Relaxed structures: Ta5Cr

Films of Ta5Cr were cut with (010) or (100) faces. Each has the bulk's composition, and bare surfaces. Indices refer to the conventional cell of the ordered crystal (Cmmm). On the cubic axes of the simpler crystal in which Cr and Ta aren't told apart, (010) is of the type {110} and (100) is of the type {110}. The in-plane lattice was held at the bulk's, and all atoms relaxed.

The (010) surface of Ta5Cr (Cmmm), 13.6 Å film, relaxed in r2SCAN:
12
Lattice="3.2255 0 0 0 4.6132 0 0 0 24.3549" pbc="T T F"
Ta 1.613 2.307 6.49
Ta 0 0 6.744
Ta 0 2.307 8.735
Cr 1.613 0 8.767
Ta 0 0 10.879
Ta 1.613 2.307 11.069
Ta 1.613 0 13.286
Ta 0 2.307 13.476
Ta 0 0 15.619
Cr 1.613 2.307 15.588
Ta 0 2.307 17.611
Ta 1.613 0 17.865

The (010) surface of Ta5Cr (Cmmm), 13.6 Å film, relaxed in PBEsol:
12
Lattice="3.2055 0 0 0 4.5885 0 0 0 24.3549" pbc="T T F"
Ta 1.603 2.294 6.555
Ta 0 0 6.771
Cr 1.603 0 8.791
Ta 0 2.294 8.77
Ta 0 0 10.91
Ta 1.603 2.294 11.068
Ta 1.603 0 13.287
Ta 0 2.294 13.445
Ta 0 0 15.585
Cr 1.603 2.294 15.564
Ta 0 2.294 17.584
Ta 1.603 0 17.8

The (010) surface of Ta5Cr (Cmmm), 13.6 Å film, relaxed in r2SCAN+rVV10:
12
Lattice="3.2162 0 0 0 4.5994 0 0 0 24.3549" pbc="T T F"
Ta 1.608 2.3 6.499
Ta 0 0 6.751
Ta 0 2.3 8.745
Cr 1.608 0 8.776
Ta 0 0 10.886
Ta 1.608 2.3 11.071
Ta 1.608 0 13.284
Ta 0 2.3 13.469
Ta 0 0 15.61
Cr 1.608 2.3 15.579
Ta 0 2.3 17.604
Ta 1.608 0 17.856

The (100) surface of Ta5Cr (Cmmm), 9.2 Å film, relaxed in r2SCAN:
24
Lattice="3.2255 0 0 0 13.6991 0 0 0 19.8828" pbc="T T F"
Ta 1.613 4.483 6.465
Ta 1.613 9.216 6.465
Ta 0 2.085 6.594
Ta 0 6.85 6.642
Ta 0 11.615 6.594
Cr 1.613 0 6.925
Ta 0 4.663 8.709
Cr 1.613 6.85 8.696
Ta 0 9.036 8.709
Ta 1.613 2.32 8.834
Ta 1.613 11.379 8.834
Ta 0 0 8.943
Ta 0 6.85 10.94
Ta 1.613 4.53 11.049
Ta 1.613 9.169 11.049
Cr 1.613 0 11.186
Ta 0 2.187 11.174
Ta 0 11.513 11.174
Cr 1.613 6.85 12.958
Ta 0 0 13.241
Ta 0 4.765 13.289
Ta 0 8.934 13.289
Ta 1.613 2.367 13.418
Ta 1.613 11.332 13.418

The (100) surface of Ta5Cr (Cmmm), 9.2 Å film, relaxed in PBEsol:
24
Lattice="3.2055 0 0 0 13.5598 0 0 0 19.8828" pbc="T T F"
Ta 1.603 4.448 6.492
Ta 1.603 9.112 6.492
Ta 0 2.068 6.605
Ta 0 6.78 6.642
Ta 0 11.491 6.605
Cr 1.603 0 6.92
Ta 0 4.608 8.721
Cr 1.603 6.78 8.698
Ta 0 8.952 8.721
Ta 1.603 2.288 8.839
Ta 1.603 11.272 8.839
Ta 0 0 8.938
Ta 0 6.78 10.945
Ta 1.603 4.492 11.044
Ta 1.603 9.068 11.044
Cr 1.603 0 11.185
Ta 0 2.172 11.162
Ta 0 11.388 11.162
Cr 1.603 6.78 12.963
Ta 0 0 13.241
Ta 0 4.711 13.278
Ta 0 8.848 13.278
Ta 1.603 2.332 13.391
Ta 1.603 11.228 13.391

The (100) surface of Ta5Cr (Cmmm), 9.2 Å film, relaxed in r2SCAN+rVV10:
24
Lattice="3.2162 0 0 0 13.6592 0 0 0 19.8828" pbc="T T F"
Ta 1.608 4.471 6.468
Ta 1.608 9.188 6.468
Ta 0 2.076 6.596
Ta 0 6.83 6.643
Ta 0 11.583 6.596
Cr 1.608 0 6.924
Ta 0 4.649 8.714
Cr 1.608 6.83 8.701
Ta 0 9.01 8.714
Ta 1.608 2.313 8.837
Ta 1.608 11.346 8.837
Ta 0 0 8.946
Ta 0 6.83 10.937
Ta 1.608 4.516 11.046
Ta 1.608 9.143 11.046
Cr 1.608 0 11.181
Ta 0 2.18 11.169
Ta 0 11.479 11.169
Cr 1.608 6.83 12.959
Ta 0 0 13.239
Ta 0 4.753 13.287
Ta 0 8.906 13.287
Ta 1.608 2.359 13.415
Ta 1.608 11.3 13.415
